Hexagonal TiNbCN from first principles

This crystal was modelled from TaNbCN (P3m1; itself made from NbN by substitution) by replacing Ta by Ti.

PBEsol: plane-wave DFT (VASP), gave the structure
PET-MAD-S 1.6: machine-learned potential, relaxed for itself
r2SCAN: meta-GGA DFT (VASP), relaxed for itself
PBE: plane-wave DFT (GPAW), relaxed for itself

Computing times, on virtual CPUs of a shared server
Method | k-points | One run
PBEsol (VASP) | 13×13×7 | not given
PBE (GPAW) | 13×13×7 | 2.9 min on 2 CPUs
r2SCAN (VASP) | 13×13×7 | not given
PET-MAD-S 1.6 | n/a | under 1 s on 1 CPU
One run is the wall time to compute the 4-atom cell from scratch, at fixed geometry with those k-points, plus any analysis of its bands, orbitals and charges, which differs between methods.

The cell's proportions changed by 50% as it relaxed. The density of states is a broadened average over interpolated bands, and can be 20% or more from the value at the Fermi level itself. PBEsol: This metal's shear constants change too much with the k-mesh or smearing to give. The formation energy's elemental references include diamond-cubic C. The Fermi velocity is from interpolated bands, which at times puts it 10 to 20% too low.

{"space_group": "P-6m2 (No. 187)", "abc_angstrom": [3.588, 3.588, 4.3], "angles": [90, 90, 120], "sites": [["C", "1f", 0.6667, 0.3333, 0.5], ["N", "1c", 0.3333, 0.6667, 0], ["Nb", "1e", 0.6667, 0.3333, 0], ["Ti", "1d", 0.3333, 0.6667, 0.5]]}

Property | PBEsol | PET-MAD-S 1.6 | r2SCAN | PBE
Formation energy (eV/atom) | −1.016 | −1.085 | −1.105 | −0.936
Volume per atom (Å³) | 11.98 | 12.29 | 12.23 | 12.28
Bulk modulus (GPa) | 244 | 198 | n/a | n/a
Density of states at E_F (states/eV per atom) | 0.45 | n/a | 0.45 | 0.46
Highest phonon at Γ (cm⁻¹) | 701 | 635 | n/a | n/a
Mean Fermi velocity (10⁵ m/s) | 5.2 | n/a | 5.3 | 5.1

It has no band gap in PBEsol, and the states at the Fermi level are mainly Ti d and Nb d.

At 0 K, PBEsol finds no imaginary vibration at the zone centre.